Tetragonal Zr2AgIn from first principles

This crystal was built from Zr2AgAl (P4/mmm) by replacing Al by In.

Method
Our DFT code relaxed the cell in r2SCAN, with our DFT code's soft PAW datasets, plane waves to 500 eV, Gaussian smearing of 0.1 eV. A copy was also relaxed with the hybrid HSE06 (our DFT code).

Computing times, on virtual CPUs of a shared Intel Xeon server
Method | k-points | One run
r2SCAN (our DFT code) | 13×13×5 | 50 s on 1 CPU
OFR2 (VASP) | 13×13×5 | not given
r2SCAN+rVV10 (our DFT code) | 13×13×5 | 28 s on 1 CPU
HSE06 (our DFT code) | 11×11×4 | 57 s on 4 CPUs
HISS (our DFT code) | 11×11×4 | 50 s on 4 CPUs
One run is the wall time to compute the 4-atom cell from scratch, at fixed geometry with those k-points, plus any analysis of its bands, orbitals and charges, which differs between methods.

The plasma energy is the unscreened one, from the bands' slopes on the Fermi surface, which was sampled on a fine grid of its own, and not on the k-mesh. It is not the plasmon's energy, which is shifted by transitions between bands. Among metals that have been measured, Drude fits to optical data mostly come within 10% of such values for simple and noble metals. They are up to about 40% lower for transition metals and their compounds, and lower still for strongly correlated ones. The mean over directions is a root mean square. The resistivity is only the part that phonons cause in a perfect, ordered crystal, by the Boltzmann equation with harmonic phonons and no thermal expansion. In tests, half of 74 compounds measured 1.1 to 2 times r2SCAN's value, or 1.2 to 2.1 times PBEsol's, in part from their defects. A quarter measured more, carbides often several times as much, and a few about a third less than was computed. The mean over directions is the inverse of the mean conductivity, and is near a polycrystal's value. HSE06 tends to make a metal's bands too wide and its moments too large, so a GGA is often nearer to measurement.

Structure
The crystal is tetragonal (P4/mmm). Its primitive cell in POSCAR format:
Zr2AgIn
1.0
3.1481 0 0
0 3.1481 0
0 0 8.4063
In Zr Ag
1 2 1
Direct
0.5 0.5 0.5
0 0 0.2402
0 0 0.7598
0.5 0.5 0

Properties
Property | Method and value
Formation energy (eV/atom) | r2SCAN gives −0.230, HSE06 gives −0.191
Volume per atom (Å³) | r2SCAN gives 20.83, HSE06 gives 20.84
Resistivity from phonons at 300 K (mean over directions), in μΩ cm | r2SCAN gives 31.5
Drude plasma energy (mean over directions), in eV | r2SCAN gives 4.25

It has no band gap in r2SCAN, and the states at the Fermi level are mainly Zr d. It has none in HSE06 or HISS either.

Stability
At 0 K, r2SCAN finds no imaginary vibration in a supercell of 128 atoms.